Trigonal Pb6SiC3 from first principles

Pb6SiC3 was derived from Ge6SiC3 (R3m; itself made from Ge by substitution) by replacing Ge by Pb.

rev-vdW-DF2: plane-wave DFT (VASP), gave the structure

Computing times, on virtual CPUs of a shared server
Method | k-points | One run
rev-vdW-DF2 (VASP) | 10×10×10 | 4 min on 16 CPUs
One run is the wall time to compute the 10-atom cell from scratch, at fixed geometry with those k-points, plus any analysis of its bands, orbitals and charges, which differs between methods.

The density of states is a broadened average over interpolated bands, and can be 20% or more from the value at the Fermi level itself. The formation energy's elemental references include diamond-cubic C.

Property | rev-vdW-DF2
Formation energy (eV/atom) | 0.702
Volume per atom (Å³) | 22.52
Density of states at E_F (states/eV per atom) | 0.45

It has no band gap in rev-vdW-DF2, and the states at the Fermi level are mainly Pb p and C p. Local-orbital vdW-DF2 in the program SIESTA disagrees on the volume per atom, giving 26.35 Å³.

In rev-vdW-DF2 it is unstable against its elements.

{"space_group": "R3m (No. 160, hexagonal axes)", "abc_angstrom": [3.435, 3.435, 66.13], "angles": [90, 90, 120], "sites": [["C", "3a", 0, 0, 0.0017], ["C", "3a", 0, 0, 0.186], ["C", "3a", 0, 0, 0.8169], ["Si", "3a", 0, 0, 0.8449], ["Pb", "3a", 0, 0, 0.6516], ["Pb", "3a", 0, 0, 0.6038], ["Pb", "3a", 0, 0, 0.2223], ["Pb", "3a", 0, 0, 0.4668], ["Pb", "3a", 0, 0, 0.4199], ["Pb", "3a", 0, 0, 0.036]]}